Crystal record: Mo4N3 (I4/mmm)

Mo4N3 was modelled from Nb4N3 (I4/mmm) by replacing Nb by Mo.

The geometry is from PBEsol (VASP, 520 eV cutoff) under symmetry constraints. Values from the machine-learned potential PET-OMat-S follow a separate relaxation.

Computing times, on virtual CPUs of a shared server
Method | k-points | One run
PBEsol (VASP) | 12×12×12 | 2 min on 4 CPUs
PET-OMat-S | n/a | under 1 s on 1 CPU
One run is the wall time to compute the 7-atom cell from scratch, at fixed geometry with those k-points, plus any analysis of its bands, orbitals and charges, which differs between methods.

A machine-learned potential finds that this structure, once disturbed, distorts and gains at least 78 meV per atom. The density of states is a broadened average over interpolated bands, and can be 20% or more from the value at the Fermi level itself.

Formation energy (eV/atom): PBEsol gives −0.378, PET-OMat-S gives −0.261
Volume per atom (Å³): PBEsol gives 10.76, PET-OMat-S gives 11.03
Density of states at E_F (states/eV per atom): PBEsol gives 0.88

It has no band gap in PBEsol, and the states at the Fermi level are mainly Mo d.

At 0 K, PET-OMat-S finds it unstable, with imaginary vibration at the zone centre (down to 219i cm⁻¹).

The crystal is tetragonal (I4/mmm). Its primitive cell in extended XYZ format, in Å:
7
Lattice="-2.1169 -2.1169 4.2032 2.1169 2.1169 4.2032 -2.1169 2.1169 -4.2032" pbc="T T T"
N 0 2.117 2.102
N -2.117 0 2.102
N 0 0 0
Mo 0 2.117 0
Mo 0 0 6.194
Mo 0 0 2.212
Mo -2.117 0 0